Crystal record: Cr3FeSi4 (R3)

The starting structure is that of CrSi (P2_13), with 1/4 of the Cr replaced by Fe in one ordered arrangement.

PBE: plane-wave DFT (VASP), gave the structure
MACE-MPA-0: machine-learned potential, relaxed for itself

Computing times, on virtual CPUs of a shared server
Method | k-points | One run
PBE (VASP) | 9×9×9 | 3 min on 16 CPUs
MACE-MPA-0 | n/a | under 1 s on 1 CPU
One run is the wall time to compute the 8-atom cell from scratch, at fixed geometry with those k-points, plus any analysis of its bands, orbitals and charges, which differs between methods.

The density of states is a broadened average over interpolated bands, and can be 20% or more from the value at the Fermi level itself. The spins were started parallel, and another order may lie lower.

Property | Method and value
Formation energy (eV/atom) | PBE gives −0.338, MACE-MPA-0 gives −0.353
Spin moment per atom (μB) | PBE gives 0.35
Volume per atom (Å³) | PBE gives 11.90, MACE-MPA-0 gives 12.21
Bulk modulus (GPa) | MACE-MPA-0 gives 168
Density of states at E_F (states/eV per atom) | PBE gives 0.71

It has no band gap in PBE, and the states at the Fermi level are mainly Cr d and Fe d.

At 0 K, MACE-MPA-0 finds no imaginary vibration in a supercell of 64 atoms.

The crystal is trigonal (R3). Its primitive cell in JSON:
{"lattice_angstrom": [[0.0, -3.7398, 2.6193], [3.2387, 1.8699, 2.6193], [-3.2387, 1.8699, 2.6193]], "species": ["Si", "Si", "Si", "Si", "Cr", "Cr", "Cr", "Fe"], "fractional": [[0.1469, 0.1469, 0.1469], [0.3461, 0.6611, 0.847], [0.6611, 0.847, 0.3461], [0.847, 0.3461, 0.6611], [0.6314, 0.3623, 0.1435], [0.3623, 0.1435, 0.6314], [0.1435, 0.6314, 0.3623], [0.8617, 0.8617, 0.8617]]}